Relaxed structures: Gd2O3

In Gd2O3, one O atom in 18 (4-fold site) was replaced by S, Cl or Se. All runs used one cell of 30 atoms, in which the atoms and the lattice relaxed.

Gd2O3 (P-3m1), spin-polarized, relaxed in HSE06:
{"group": "P-3m1", "cell": {"a": 3.724, "c": 5.92}, "sites": [["Gd", "2d", "1/3", "2/3", 0.249], ["O", "1a", 0, 0, 0], ["O", "2d", "1/3", "2/3", 0.6455]]}

S substituting for O (4-fold site) in Gd2O3 (P-3m1), 1 in 18, spin-polarized, relaxed in PBEsol:
{"group": "P31m", "cell": {"a": 6.534, "c": 11.717}, "sites": [["Gd", "1a", 0, 0, 0.1159], ["Gd", "1a", 0, 0, 0.6219], ["Gd", "2b", "1/3", "2/3", 0.1152], ["Gd", "2b", "1/3", "2/3", 0.6305], ["Gd", "3c", 0, 0.3284, 0.8744], ["Gd", "3c", 0, 0.3831, 0.376], ["O", "1a", 0, 0, 0.8227], ["O", "2b", "1/3", "2/3", 0.3132], ["O", "2b", "1/3", "2/3", 0.8267], ["O", "3c", 0, 0.3251, 0.6798], ["O", "3c", 0, 0.3384, 0.1701], ["O", "3c", 0, 0.6311, 0.5096], ["O", "3c", 0, 0.676, 0.9968], ["S", "1a", 0, 0, 0.3483]]}

S substituting for O (4-fold site) in Gd2O3 (P-3m1), 1 in 18, spin-polarized, relaxed in r2SCAN:
{"group": "P31m", "cell": {"a": 6.578, "c": 11.864}, "sites": [["Gd", "1a", 0, 0, 0.1156], ["Gd", "1a", 0, 0, 0.623], ["Gd", "2b", "1/3", "2/3", 0.1156], ["Gd", "2b", "1/3", "2/3", 0.6308], ["Gd", "3c", 0, 0.3284, 0.8741], ["Gd", "3c", 0, 0.3837, 0.3759], ["O", "1a", 0, 0, 0.8229], ["O", "2b", "1/3", "2/3", 0.3135], ["O", "2b", "1/3", "2/3", 0.8264], ["O", "3c", 0, 0.3246, 0.6801], ["O", "3c", 0, 0.3389, 0.1697], ["O", "3c", 0, 0.629, 0.5096], ["O", "3c", 0, 0.6764, 0.9966], ["S", "1a", 0, 0, 0.3481]]}

S substituting for O (4-fold site) in Gd2O3 (P-3m1), 1 in 18, spin-polarized, relaxed in HSE06:
{"group": "P31m", "cell": {"a": 6.578, "c": 11.902}, "sites": [["Gd", "1a", 0, 0, 0.1159], ["Gd", "1a", 0, 0, 0.6245], ["Gd", "2b", "1/3", "2/3", 0.1161], ["Gd", "2b", "1/3", "2/3", 0.6308], ["Gd", "3c", 0, 0.3285, 0.8735], ["Gd", "3c", 0, 0.3844, 0.3752], ["O", "1a", 0, 0, 0.8229], ["O", "2b", "1/3", "2/3", 0.3133], ["O", "2b", "1/3", "2/3", 0.8262], ["O", "3c", 0, 0.3242, 0.6803], ["O", "3c", 0, 0.3388, 0.1698], ["O", "3c", 0, 0.6259, 0.5094], ["O", "3c", 0, 0.6769, 0.9967], ["S", "1a", 0, 0, 0.3492]]}

Cl substituting for O (4-fold site) in Gd2O3 (P-3m1), 1 in 18, spin-polarized, relaxed in PBEsol:
{"group": "P31m", "cell": {"a": 6.506, "c": 11.814}, "sites": [["Cl", "1a", 0, 0, 0.3315], ["Gd", "1a", 0, 0, 0.105], ["Gd", "1a", 0, 0, 0.6245], ["Gd", "2b", "1/3", "2/3", 0.1218], ["Gd", "2b", "1/3", "2/3", 0.6317], ["Gd", "3c", 0, 0.3316, 0.8742], ["Gd", "3c", 0, 0.3812, 0.3837], ["O", "1a", 0, 0, 0.8208], ["O", "2b", "1/3", "2/3", 0.3186], ["O", "2b", "1/3", "2/3", 0.8244], ["O", "3c", 0, 0.3313, 0.6781], ["O", "3c", 0, 0.335, 0.174], ["O", "3c", 0, 0.6567, 0.5029], ["O", "3c", 0, 0.6768, 0.9955]]}

Cl substituting for O (4-fold site) in Gd2O3 (P-3m1), 1 in 18, spin-polarized, relaxed in r2SCAN:
{"group": "P31m", "cell": {"a": 6.564, "c": 11.869}, "sites": [["Cl", "1a", 0, 0, 0.342], ["Gd", "1a", 0, 0, 0.1094], ["Gd", "1a", 0, 0, 0.6228], ["Gd", "2b", "1/3", "2/3", 0.1205], ["Gd", "2b", "1/3", "2/3", 0.6314], ["Gd", "3c", 0, 0.3302, 0.8739], ["Gd", "3c", 0, 0.385, 0.3805], ["O", "1a", 0, 0, 0.8209], ["O", "2b", "1/3", "2/3", 0.3165], ["O", "2b", "1/3", "2/3", 0.8253], ["O", "3c", 0, 0.3302, 0.6783], ["O", "3c", 0, 0.3347, 0.1725], ["O", "3c", 0, 0.65, 0.5051], ["O", "3c", 0, 0.6775, 0.9956]]}

Se substituting for O (4-fold site) in Gd2O3 (P-3m1), 1 in 18, spin-polarized, relaxed in PBEsol:
{"group": "P31m", "cell": {"a": 6.565, "c": 11.785}, "sites": [["Gd", "1a", 0, 0, 0.1129], ["Gd", "1a", 0, 0, 0.6257], ["Gd", "2b", "1/3", "2/3", 0.1122], ["Gd", "2b", "1/3", "2/3", 0.6323], ["Gd", "3c", 0, 0.3282, 0.8745], ["Gd", "3c", 0, 0.3967, 0.3739], ["O", "1a", 0, 0, 0.8244], ["O", "2b", "1/3", "2/3", 0.3094], ["O", "2b", "1/3", "2/3", 0.8278], ["O", "3c", 0, 0.3237, 0.682], ["O", "3c", 0, 0.3393, 0.1671], ["O", "3c", 0, 0.6222, 0.5128], ["O", "3c", 0, 0.6774, 0.9959], ["Se", "1a", 0, 0, 0.355]]}

Se substituting for O (4-fold site) in Gd2O3 (P-3m1), 1 in 18, spin-polarized, relaxed in r2SCAN:
{"group": "P31m", "cell": {"a": 6.611, "c": 11.927}, "sites": [["Gd", "1a", 0, 0, 0.1126], ["Gd", "1a", 0, 0, 0.6267], ["Gd", "2b", "1/3", "2/3", 0.1127], ["Gd", "2b", "1/3", "2/3", 0.6325], ["Gd", "3c", 0, 0.3282, 0.8741], ["Gd", "3c", 0, 0.3969, 0.3738], ["O", "1a", 0, 0, 0.8245], ["O", "2b", "1/3", "2/3", 0.3099], ["O", "2b", "1/3", "2/3", 0.8276], ["O", "3c", 0, 0.3231, 0.6822], ["O", "3c", 0, 0.3399, 0.1667], ["O", "3c", 0, 0.6196, 0.5128], ["O", "3c", 0, 0.678, 0.9957], ["Se", "1a", 0, 0, 0.355]]}

Se substituting for O (4-fold site) in Gd2O3 (P-3m1), 1 in 18, spin-polarized, relaxed in HSE06:
{"group": "P31m", "cell": {"a": 6.612, "c": 11.967}, "sites": [["Gd", "1a", 0, 0, 0.1129], ["Gd", "1a", 0, 0, 0.6285], ["Gd", "2b", "1/3", "2/3", 0.1132], ["Gd", "2b", "1/3", "2/3", 0.6323], ["Gd", "3c", 0, 0.3284, 0.8734], ["Gd", "3c", 0, 0.3977, 0.373], ["O", "1a", 0, 0, 0.8247], ["O", "2b", "1/3", "2/3", 0.3096], ["O", "2b", "1/3", "2/3", 0.8272], ["O", "3c", 0, 0.3226, 0.6825], ["O", "3c", 0, 0.3396, 0.1668], ["O", "3c", 0, 0.6157, 0.5125], ["O", "3c", 0, 0.6782, 0.9959], ["Se", "1a", 0, 0, 0.3569]]}
